Relaxed structures: Mn2GeBr6

In Mn2GeBr6, every Br atom was replaced by Cl or I. Each began in the structure of Mn2GeBr6, and the atoms and the lattice relaxed within its symmetry.

Mn2GeBr6 (C2/m), spin-polarized, relaxed in rVV10:
{"group": "C2/m", "cell": {"a": 16.826, "b": 3.932, "c": 7.777, "beta": 101.11}, "sites": [["Br", "4i", 0.0041, 0.5, 0.2648], ["Br", "4i", 0.1681, 0, 0.5797], ["Br", "4i", 0.1718, 0, 0.0962], ["Ge", "2a", 0, 0, 0], ["Mn", "4i", 0.1679, 0.5, 0.3368]]}

Mn2GeCl6 (C2/m), spin-polarized, relaxed in rVV10:
{"group": "C2/m", "cell": {"a": 15.828, "b": 3.771, "c": 7.309, "beta": 99.03}, "sites": [["Cl", "4i", 0.0062, 0.5, 0.2649], ["Cl", "4i", 0.1688, 0, 0.5781], ["Cl", "4i", 0.172, 0, 0.1008], ["Ge", "2a", 0, 0, 0], ["Mn", "4i", 0.1687, 0.5, 0.3381]]}

Mn2GeI6 (C2/m), spin-polarized, relaxed in rVV10:
{"group": "C2/m", "cell": {"a": 18.183, "b": 4.192, "c": 8.405, "beta": 102.69}, "sites": [["Ge", "2a", 0, 0, 0], ["I", "4i", 0.0025, 0.5, 0.262], ["I", "4i", 0.168, 0, 0.5801], ["I", "4i", 0.1709, 0, 0.0927], ["Mn", "4i", 0.167, 0.5, 0.3351]]}

Mn2GeCl6 (C2/m), held on the lattice of Mn2GeBr6, spin-polarized, relaxed in r2SCAN+rVV10:
{"group": "C2/m", "cell": {"a": 16.824, "b": 3.882, "c": 7.762, "beta": 102.19}, "sites": [["Cl", "4i", 0.0142, 0.5, 0.2465], ["Cl", "4i", 0.1647, 0, 0.1153], ["Cl", "4i", 0.1756, 0, 0.5622], ["Ge", "2a", 0, 0, 0], ["Mn", "4i", 0.1698, 0.5, 0.3374]]}

Mn2GeCl6 (C2/m), held on the lattice of Mn2GeBr6, spin-polarized, relaxed in rVV10:
{"group": "C2/m", "cell": {"a": 16.827, "b": 3.932, "c": 7.776, "beta": 101.11}, "sites": [["Cl", "4i", 0.0141, 0.5, 0.25], ["Cl", "4i", 0.1665, 0, 0.1143], ["Cl", "4i", 0.1749, 0, 0.5634], ["Ge", "2a", 0, 0, 0], ["Mn", "4i", 0.1703, 0.5, 0.337]]}
